Relaxed structures: InAuPdSn

In InAuPdSn, every In atom was replaced by Ga or Sb. Each began in the structure of InAuPdSn, and the atoms and the lattice relaxed within its symmetry.

InAuPdSn (P3m1), relaxed in LDA (GPAW):
{"group": "P3m1", "cell": {"a": 4.132, "c": 5.462}, "sites": [["Au", "1a", 0, 0, 0.4985], ["In", "1b", "1/3", "2/3", 0.2359], ["Pd", "1a", 0, 0, 0.9977], ["Sn", "1c", "2/3", "1/3", 0.7679]]}

InAuPdSn (P3m1), relaxed in PBE (SIESTA):
{"group": "P3m1", "cell": {"a": 4.262, "c": 5.644}, "sites": [["Au", "1a", 0, 0, 0.4982], ["In", "1b", "1/3", "2/3", 0.2351], ["Pd", "1a", 0, 0, 0.998], ["Sn", "1c", "2/3", "1/3", 0.7686]]}

SbAuPdSn (P3m1), relaxed in LDA (GPAW):
{"group": "P3m1", "cell": {"a": 4.172, "c": 5.514}, "sites": [["Au", "1a", 0, 0, 0.5017], ["Pd", "1a", 0, 0, 0.0005], ["Sb", "1b", "1/3", "2/3", 0.2293], ["Sn", "1c", "2/3", "1/3", 0.7685]]}

SbAuPdSn (P3m1), relaxed in PBE (SIESTA):
{"group": "P3m1", "cell": {"a": 4.308, "c": 5.662}, "sites": [["Au", "1a", 0, 0, 0.502], ["Pd", "1a", 0, 0, 0.9998], ["Sb", "1b", "1/3", "2/3", 0.228], ["Sn", "1c", "2/3", "1/3", 0.7702]]}
